Relaxed structures: Fe4PtNi3

Biaxial strain was applied to Fe4PtNi3 in the (001) plane. Positive strain is tensile. Indices refer to the conventional cell of the ordered crystal (C2/m). On the tetragonal axes of the simpler crystal in which Ni and Pt aren't told apart, (001) is of the type {101}. The atoms and the rest of the lattice relaxed, so that the only stress is the imposed one.

Fe4PtNi3 (C2/m), -1% biaxial strain in the (001) plane, spin-polarized, relaxed in PBEsol (VASP):
{"group": "C2/m", "cell": {"a": 8.729, "b": 5.002, "c": 4.417, "beta": 109.99}, "sites": [["Fe", "4e", 0.25, 0.25, 0], ["Fe", "4h", 0, 0.2427, 0.5], ["Ni", "2a", 0, 0, 0], ["Ni", "4i", 0.2468, 0, 0.4923], ["Pt", "2b", 0, 0.5, 0]]}

Fe4PtNi3 (C2/m), +1% biaxial strain in the (001) plane, spin-polarized, relaxed in PBEsol (VASP):
{"group": "C2/m", "cell": {"a": 8.905, "b": 5.103, "c": 4.377, "beta": 110.42}, "sites": [["Fe", "4e", 0.25, 0.25, 0], ["Fe", "4h", 0, 0.2412, 0.5], ["Ni", "2a", 0, 0, 0], ["Ni", "4i", 0.2463, 0, 0.4927], ["Pt", "2b", 0, 0.5, 0]]}

Fe4PtNi3 (C2/m), +2% biaxial strain in the (001) plane, spin-polarized, relaxed in PBEsol (VASP):
{"group": "C2/m", "cell": {"a": 8.993, "b": 5.154, "c": 4.357, "beta": 110.64}, "sites": [["Fe", "4e", 0.25, 0.25, 0], ["Fe", "4h", 0, 0.2405, 0.5], ["Ni", "2a", 0, 0, 0], ["Ni", "4i", 0.246, 0, 0.4929], ["Pt", "2b", 0, 0.5, 0]]}

Fe4PtNi3 (C2/m), +2% biaxial strain in the (001) plane, other dimensions held, spin-polarized, relaxed in PBEsol (VASP):
{"group": "C2/m", "cell": {"a": 8.993, "b": 5.154, "c": 4.408, "beta": 110.57}, "sites": [["Fe", "4e", 0.25, 0.25, 0], ["Fe", "4h", 0, 0.2413, 0.5], ["Ni", "2a", 0, 0, 0], ["Ni", "4i", 0.2463, 0, 0.4932], ["Pt", "2b", 0, 0.5, 0]]}
